Crystal record: Hg2Mg5CdTe8 (Pm)

Hg2Mg5CdTe8 was derived from HgZn3S4 (R3m; itself made from ZnS by substitution) by replacing Zn by Cd, then replacing S by Te, then replacing 83.3% of the Cd by Mg in an ordered pattern.

Method
PBEsol: plane-wave DFT (VASP), gave the structure
HSE06: hybrid DFT (VASP), at the PBEsol geometry
PET-OMat-S: machine-learned potential, relaxed for itself

Computing times, on virtual CPUs of a shared Intel Xeon server
Method | k-points | One run
PBEsol (VASP) | 5×3×2 | 5.2 min on 1 CPU
r2SCAN (VASP) | 5×3×2 | 5 min on 2 CPUs
HSEsol (VASP) | 3×2×1 | 2.5 min on 6 CPUs
HSE06 (VASP) | 4×2×1 | 3.5 min on 8 CPUs
PET-OMat-S | n/a | under 1 s on 1 CPU
One run is the wall time to compute the 16-atom cell from scratch, at fixed geometry with those k-points, plus any analysis of its bands, orbitals and charges, which differs between methods. Semilocal runs correct the energies, forces and stresses of HSE06 (VASP) for a coarse k-mesh, and a single run's time leaves them out.

Spin-orbit coupling is left out of the properties listed below, though the crystal holds Hg and Te. The HSE06 k-mesh is coarse, which can put its gap about 0.05 eV off.

Structure
The crystal is monoclinic (Pm). Its primitive cell in fractional coordinates:
a, b, c = 4.589, 7.925, 15.106 Å; α, β, γ = 100.18°, 90°, 90°
Te 0 0.0634 0.1906
Te 0.5 0.5637 0.1903
Te 0 0.8152 0.4375
Te 0.5 0.3094 0.4368
Te 0.5 0.0628 0.6877
Te 0 0.5632 0.6894
Te 0 0.3121 0.9359
Te 0.5 0.8123 0.9359
Mg 0 0.7493 0.2494
Mg 0.5 0.2498 0.2489
Mg 0.5 0.9989 0.5001
Mg 0 0.2487 0.7482
Mg 0.5 0.7499 0.7481
Cd 0 0.5002 0.4997
Hg 0 0.0004 0.0009
Hg 0.5 0.5005 0.0005

Stability
At 0 K, PET-OMat-S finds no imaginary vibration in a supercell of 64 atoms.

Properties
Band gap (eV): PBEsol gives 0.62, HSE06 gives 1.44
Formation energy (eV/atom): PBEsol gives −0.589, PET-OMat-S gives −0.643
Volume per atom (Å³): PBEsol gives 33.80, PET-OMat-S gives 35.34
Bulk modulus (GPa): PET-OMat-S gives 35
Harmonic-mean electron mass (m_e): PBEsol gives 0.072, HSE06 gives 0.118

In PBEsol the gap is direct in this ordered cell; the valence edge is mainly Te p; the conduction edge is mainly Hg s and Te s.